Relaxed structures: MgZnO2

Films of MgZnO2 with (11-20) faces were cut to different thicknesses. Each has the bulk's composition, and bare surfaces. The in-plane lattice was held at the bulk's, and all atoms relaxed.

MgZnO2 (P-6m2), relaxed in PBE (VASP):
{"group": "P-6m2", "cell": {"a": 3.511, "c": 4.346}, "sites": [["Mg", "1a", 0, 0, 0], ["O", "1b", 0, 0, 0.5], ["O", "1c", "1/3", "2/3", 0], ["Zn", "1d", "1/3", "2/3", 0.5]]}

The (11-20) surface of MgZnO2 (P-6m2), 3.5 Å film, relaxed in PBE (VASP):
8
Lattice="4.346 0 0 0 6.0806 0 0 0 14.7553" pbc="T T F"
O 2.173 1 6.318
Mg 0 0.907 6.498
O 0 5.061 6.663
Zn 2.173 5.194 6.845
Zn 2.173 2.153 7.91
O 0 2.02 8.092
Mg 0 3.947 8.257
O 2.173 4.04 8.437

The (11-20) surface of MgZnO2 (P-6m2), 5.3 Å film, relaxed in PBE (VASP):
12
Lattice="4.346 0 0 0 6.0806 0 0 0 16.5106" pbc="T T F"
O 2.173 1.053 6.439
O 0 5.07 6.547
Mg 0 0.95 6.566
Zn 2.173 5.174 6.634
O 0 2.005 8.255
Zn 2.173 1.966 8.255
Mg 0 4.017 8.255
O 2.173 4.003 8.255
Mg 0 0.95 9.945
Zn 2.173 5.174 9.877
O 0 5.07 9.963
O 2.173 1.053 10.071

The (11-20) surface of MgZnO2 (P-6m2), 7.0 Å film, relaxed in PBE (VASP):
16
Lattice="4.346 0 0 0 6.0806 0 0 0 18.266" pbc="T T F"
O 2.173 1.055 6.385
Mg 0 0.956 6.532
O 0 5.084 6.6
Zn 2.173 5.193 6.703
O 0 2.002 8.222
Zn 2.173 1.994 8.167
Mg 0 4.02 8.281
O 2.173 4.019 8.31
Mg 0 0.979 9.985
O 2.173 0.978 9.956
O 0 5.043 10.044
Zn 2.173 5.034 10.099
Zn 2.173 2.153 11.563
O 0 2.043 11.666
Mg 0 3.997 11.734
O 2.173 4.095 11.881

The (11-20) surface of MgZnO2 (P-6m2), 8.8 Å film, relaxed in PBE (VASP):
20
Lattice="4.346 0 0 0 6.0806 0 0 0 20.0213" pbc="T T F"
O 2.173 1.07 6.417
Mg 0 0.969 6.558
O 0 5.093 6.565
Zn 2.173 5.199 6.659
Zn 2.173 1.988 8.216
Mg 0 4.025 8.247
O 0 2.007 8.257
O 2.173 4.018 8.26
Mg 0 0.987 10.011
O 2.173 0.997 10.011
O 0 5.038 10.011
Zn 2.173 5.047 10.011
O 0 2.007 11.764
Zn 2.173 1.988 11.806
Mg 0 4.025 11.774
O 2.173 4.018 11.761
Zn 2.173 5.199 13.362
Mg 0 0.969 13.463
O 0 5.093 13.456
O 2.173 1.07 13.605
